Relaxed structures: TiVC2

Biaxial strain was applied to TiVC2 in the (11-20) plane. Positive strain is tensile. Indices refer to the conventional cell of the ordered crystal (R-3m). On the cubic axes of the simpler crystal in which Ti and V aren't told apart, (11-20) is of the type {110}. The atoms and the rest of the lattice relaxed, so that the only stress is the imposed one.

TiVC2 (R-3m), -2% biaxial strain in the (11-20) plane, relaxed in r2SCAN (VASP):
{"group": "C2/m", "cell": {"a": 5.078, "b": 3.024, "c": 5.092, "beta": 109.42}, "sites": [["C", "4i", 0.2473, 0, 0.7407], ["Ti", "2a", 0, 0, 0], ["V", "2d", 0, 0.5, 0.5]]}

TiVC2 (R-3m), -1% biaxial strain in the (11-20) plane, relaxed in r2SCAN (VASP):
{"group": "C2/m", "cell": {"a": 5.13, "b": 3.007, "c": 5.144, "beta": 109.42}, "sites": [["C", "4i", 0.2471, 0, 0.7407], ["Ti", "2a", 0, 0, 0], ["V", "2d", 0, 0.5, 0.5]]}

TiVC2 (R-3m), +1% biaxial strain in the (11-20) plane, relaxed in r2SCAN (VASP):
{"group": "C2/m", "cell": {"a": 5.234, "b": 2.977, "c": 5.248, "beta": 109.42}, "sites": [["C", "4i", 0.2467, 0, 0.7406], ["Ti", "2a", 0, 0, 0], ["V", "2d", 0, 0.5, 0.5]]}

TiVC2 (R-3m), +1% biaxial strain in the (11-20) plane, relaxed in PBE (VASP):
{"group": "C2/m", "cell": {"a": 5.24, "b": 2.98, "c": 5.255, "beta": 109.42}, "sites": [["C", "4i", 0.2468, 0, 0.7408], ["Ti", "2a", 0, 0, 0], ["V", "2d", 0, 0.5, 0.5]]}

TiVC2 (R-3m), +2% biaxial strain in the (11-20) plane, relaxed in r2SCAN (VASP):
{"group": "C2/m", "cell": {"a": 5.285, "b": 2.963, "c": 5.3, "beta": 109.42}, "sites": [["C", "4i", 0.2465, 0, 0.7405], ["Ti", "2a", 0, 0, 0], ["V", "2d", 0, 0.5, 0.5]]}

TiVC2 (R-3m), +2% biaxial strain in the (11-20) plane, relaxed in PBE (VASP):
{"group": "C2/m", "cell": {"a": 5.292, "b": 2.965, "c": 5.307, "beta": 109.42}, "sites": [["C", "4i", 0.2465, 0, 0.7408], ["Ti", "2a", 0, 0, 0], ["V", "2d", 0, 0.5, 0.5]]}

TiVC2 (R-3m), +2% biaxial strain in the (11-20) plane, other dimensions held, relaxed in r2SCAN (VASP):
{"group": "C2/m", "cell": {"a": 5.285, "b": 2.992, "c": 5.3, "beta": 109.42}, "sites": [["C", "4i", 0.2466, 0, 0.7405], ["Ti", "2a", 0, 0, 0], ["V", "2d", 0, 0.5, 0.5]]}

TiVC2 (R-3m), +2% biaxial strain in the (11-20) plane, other dimensions held, relaxed in PBE (VASP):
{"group": "C2/m", "cell": {"a": 5.292, "b": 2.996, "c": 5.307, "beta": 109.42}, "sites": [["C", "4i", 0.2467, 0, 0.7408], ["Ti", "2a", 0, 0, 0], ["V", "2d", 0, 0.5, 0.5]]}
